Relaxed structures: Sc3InN

Superlattices of Sc3InN and Sc3InC were built with (001) interfaces. Each has n planes of N and then n of C, and n was varied. Each stands free: its atoms and lattice relaxed, so the two kinds of layer share one in-plane lattice. The two pure crystals are given unstrained, in the same structure.

Sc3InN (Pm-3m), relaxed in r2SCAN (VASP):
{"group": "Pm-3m", "cell": {"a": 4.463}, "sites": [["In", "1a", 0, 0, 0], ["N", "1b", 0.5, 0.5, 0.5], ["Sc", "3c", 0, 0.5, 0.5]]}

Sc6In2CN (P4/mmm), 1 + 1 superlattice, relaxed in PBEsol (VASP):
{"group": "P4/mmm", "cell": {"a": 4.463, "c": 8.925}, "sites": [["C", "1c", 0.5, 0.5, 0], ["In", "2g", 0, 0, 0.2517], ["N", "1d", 0.5, 0.5, 0.5], ["Sc", "2e", 0, 0.5, 0.5], ["Sc", "2f", 0, 0.5, 0], ["Sc", "2h", 0.5, 0.5, 0.2516]]}

Sc6In2CN (P4/mmm), 2 + 2 superlattice, relaxed in r2SCAN (VASP):
{"group": "P4/mmm", "cell": {"a": 4.508, "c": 18.024}, "sites": [["C", "2h", 0.5, 0.5, 0.1271], ["In", "1a", 0, 0, 0], ["In", "1b", 0, 0, 0.5], ["In", "2g", 0, 0, 0.2525], ["N", "2h", 0.5, 0.5, 0.3769], ["Sc", "1c", 0.5, 0.5, 0], ["Sc", "1d", 0.5, 0.5, 0.5], ["Sc", "2h", 0.5, 0.5, 0.2522], ["Sc", "4i", 0, 0.5, 0.126], ["Sc", "4i", 0, 0.5, 0.3761]]}

Sc6In2CN (P4/mmm), 2 + 2 superlattice, relaxed in PBEsol (VASP):
{"group": "P4/mmm", "cell": {"a": 4.464, "c": 17.847}, "sites": [["C", "2h", 0.5, 0.5, 0.127], ["In", "1a", 0, 0, 0], ["In", "1b", 0, 0, 0.5], ["In", "2g", 0, 0, 0.2524], ["N", "2h", 0.5, 0.5, 0.3768], ["Sc", "1c", 0.5, 0.5, 0], ["Sc", "1d", 0.5, 0.5, 0.5], ["Sc", "2h", 0.5, 0.5, 0.2524], ["Sc", "4i", 0, 0.5, 0.126], ["Sc", "4i", 0, 0.5, 0.3761]]}

Sc3InC (Pm-3m), relaxed in r2SCAN (VASP):
{"group": "Pm-3m", "cell": {"a": 4.55}, "sites": [["C", "1b", 0.5, 0.5, 0.5], ["In", "1a", 0, 0, 0], ["Sc", "3c", 0, 0.5, 0.5]]}
